Trigonal Ag3CuSe2 from first principles

This crystal was modelled from Ag3AuSe2 (R32) by replacing Au by Cu, then relaxing it anew from a structure of space group R-3m.

How was it computed?
Structure relaxed by r2SCAN in our DFT code. Also run on that structure: the hybrid HSE06 (VASP) and rVV10+SOC (our DFT code). Relaxed separately: PBEsol (VASP).

Computing times, on virtual CPUs of a shared AMD EPYC server
Method | k-points | One run
r2SCAN (our DFT code) | 8×8×8 | 82 s on 1 CPU
r2SCAN (GPAW) | 8×8×8 | not given
PBEsol (VASP) | 8×8×8 | not given
rVV10+SOC (our DFT code) | 8×8×8 | 66 s on 2 CPUs
TPSS (VASP) | 8×8×8 | not given
HSEsol (VASP) | 4×4×4 | not given
HSE06 (VASP) | 8×8×8 | not given
One run is the wall time to compute the 6-atom cell from scratch, at fixed geometry with those k-points, plus any analysis of its bands, orbitals and charges, which differs between methods. HSE06 (VASP) takes its exact exchange from every second k-point along each axis.

A machine-learned potential finds that this structure, once disturbed, distorts and gains at least 58 meV per atom.

Where are the atoms?
The crystal is trigonal (R-3m). Its primitive cell in POSCAR format:
Ag3CuSe2
1.0
4.1257 2.382 2.8347
-4.1257 2.382 2.8347
0 -4.764 2.8347
Se Ag Cu
2 3 1
Direct
0.2383 0.2383 0.2383
0.7617 0.7617 0.7617
0 0 0.5
0.5 0 0
0 0.5 0
0.5 0.5 0.5

What is known of its stability?
At 0 K, the machine-learned potential PET-OMAD-S finds almost no stiffness against one strain. In r2SCAN another structure, of space group R32, lies 118 meV/atom lower.

What does the calculation predict?
Property | r2SCAN | HSE06 | PBEsol | rVV10+SOC
Band gap (eV) | 1.46 | 2.29 | 1.18 | 1.05
Formation energy (eV/atom) | 0.007 | n/a | 0.140 | n/a
Volume per atom (Å³) | 27.86 | n/a | 26.99 | n/a
Harmonic-mean electron mass (m_e) | 0.308 | n/a | 0.297 | n/a
Harmonic-mean hole mass (m_e) | 0.71 | n/a | 0.59 | n/a

In r2SCAN the gap is direct.